Relaxed structures: Ti2NbSb

In Ti2NbSb, a fraction x of the Ti atoms was replaced by Zr. Every composition used one cell of 8 atoms with 4 of these sites, and the atoms and the lattice relaxed.

Ti2NbSb (P4/mmm), relaxed in N12 (VASP):
{"group": "P4/mmm", "cell": {"a": 3.432, "c": 5.914}, "sites": [["Nb", "1c", 0.5, 0.5, 0], ["Sb", "1d", 0.5, 0.5, 0.5], ["Ti", "2g", 0, 0, 0.2466]]}

Ti2NbSb (P4/mmm), relaxed in r2SCAN+SOC (our DFT code):
{"group": "P4/mmm", "cell": {"a": 3.481, "c": 5.976}, "sites": [["Nb", "1c", 0.5, 0.5, 0], ["Sb", "1d", 0.5, 0.5, 0.5], ["Ti", "2g", 0, 0, 0.2436]]}

Ti2NbSb (P4/mmm), relaxed in HSE06 (our DFT code):
{"group": "P4/mmm", "cell": {"a": 3.465, "c": 5.949}, "sites": [["Nb", "1c", 0.5, 0.5, 0], ["Sb", "1d", 0.5, 0.5, 0.5], ["Ti", "2g", 0, 0, 0.2439]]}

ZrTi3Nb2Sb2 (I4mm), relaxed in PBEsol (our DFT code):
{"group": "I4mm", "cell": {"a": 4.946, "c": 11.992}, "sites": [["Nb", "4b", 0, 0.5, 0.4979], ["Sb", "4b", 0, 0.5, 0.2529], ["Ti", "2a", 0, 0, 0.379], ["Ti", "2a", 0, 0, 0.6204], ["Ti", "2a", 0, 0, 0.8763], ["Zr", "2a", 0, 0, 0.1226]]}

ZrTi3Nb2Sb2 (I4mm), relaxed in N12 (VASP):
{"group": "I4mm", "cell": {"a": 4.926, "c": 11.999}, "sites": [["Nb", "4b", 0, 0.5, 0.4971], ["Sb", "4b", 0, 0.5, 0.253], ["Ti", "2a", 0, 0, 0.3776], ["Ti", "2a", 0, 0, 0.6227], ["Ti", "2a", 0, 0, 0.8747], ["Zr", "2a", 0, 0, 0.1247]]}

ZrTi3Nb2Sb2 (I4mm), relaxed in r2SCAN+SOC (our DFT code):
{"group": "I4mm", "cell": {"a": 4.996, "c": 12.118}, "sites": [["Nb", "4b", 0, 0.5, 0.4978], ["Sb", "4b", 0, 0.5, 0.253], ["Ti", "2a", 0, 0, 0.3788], ["Ti", "2a", 0, 0, 0.6202], ["Ti", "2a", 0, 0, 0.8761], ["Zr", "2a", 0, 0, 0.1232]]}

ZrTiNbSb (I4/mmm), relaxed in PBEsol (our DFT code):
{"group": "I4/mmm", "cell": {"a": 5.018, "c": 12.1}, "sites": [["Nb", "4d", 0, 0.5, 0.25], ["Sb", "4c", 0, 0.5, 0], ["Ti", "4e", 0, 0, 0.3728], ["Zr", "4e", 0, 0, 0.1281]]}

ZrTiNbSb (I4/mmm), relaxed in N12 (VASP):
{"group": "I4/mmm", "cell": {"a": 5.002, "c": 12.12}, "sites": [["Nb", "4d", 0, 0.5, 0.25], ["Sb", "4c", 0, 0.5, 0], ["Ti", "4e", 0, 0, 0.3745], ["Zr", "4e", 0, 0, 0.1267]]}

ZrTiNbSb (I4/mmm), relaxed in r2SCAN+SOC (our DFT code):
{"group": "I4/mmm", "cell": {"a": 5.067, "c": 12.252}, "sites": [["Nb", "4d", 0, 0.5, 0.25], ["Sb", "4c", 0, 0.5, 0], ["Ti", "4e", 0, 0, 0.3726], ["Zr", "4e", 0, 0, 0.1276]]}

ZrTiNbSb (I4/mmm), relaxed in HSE06 (our DFT code):
{"group": "I4/mmm", "cell": {"a": 5.04, "c": 12.228}, "sites": [["Nb", "4d", 0, 0.5, 0.25], ["Sb", "4c", 0, 0.5, 0], ["Ti", "4e", 0, 0, 0.3726], ["Zr", "4e", 0, 0, 0.1273]]}

Zr3TiNb2Sb2 (I4mm), relaxed in PBEsol (our DFT code):
{"group": "I4mm", "cell": {"a": 5.078, "c": 12.253}, "sites": [["Nb", "4b", 0, 0.5, 0.4978], ["Sb", "4b", 0, 0.5, 0.2524], ["Ti", "2a", 0, 0, 0.378], ["Zr", "2a", 0, 0, 0.1245], ["Zr", "2a", 0, 0, 0.6212], ["Zr", "2a", 0, 0, 0.8759]]}

Zr3TiNb2Sb2 (I4mm), relaxed in N12 (VASP):
{"group": "I4mm", "cell": {"a": 5.06, "c": 12.296}, "sites": [["Nb", "4b", 0, 0.5, 0.4969], ["Sb", "4b", 0, 0.5, 0.2523], ["Ti", "2a", 0, 0, 0.3771], ["Zr", "2a", 0, 0, 0.1267], ["Zr", "2a", 0, 0, 0.6232], ["Zr", "2a", 0, 0, 0.8746]]}

Zr3TiNb2Sb2 (I4mm), relaxed in r2SCAN+SOC (our DFT code):
{"group": "I4mm", "cell": {"a": 5.129, "c": 12.413}, "sites": [["Nb", "4b", 0, 0.5, 0.4977], ["Sb", "4b", 0, 0.5, 0.2525], ["Ti", "2a", 0, 0, 0.3782], ["Zr", "2a", 0, 0, 0.1247], ["Zr", "2a", 0, 0, 0.6214], ["Zr", "2a", 0, 0, 0.8753]]}

Zr2NbSb (P4/mmm), relaxed in N12 (VASP):
{"group": "P4/mmm", "cell": {"a": 3.615, "c": 6.228}, "sites": [["Nb", "1c", 0.5, 0.5, 0], ["Sb", "1d", 0.5, 0.5, 0.5], ["Zr", "2g", 0, 0, 0.2507]]}

Zr2NbSb (P4/mmm), relaxed in r2SCAN+SOC (our DFT code):
{"group": "P4/mmm", "cell": {"a": 3.669, "c": 6.278}, "sites": [["Nb", "1c", 0.5, 0.5, 0], ["Sb", "1d", 0.5, 0.5, 0.5], ["Zr", "2g", 0, 0, 0.2476]]}
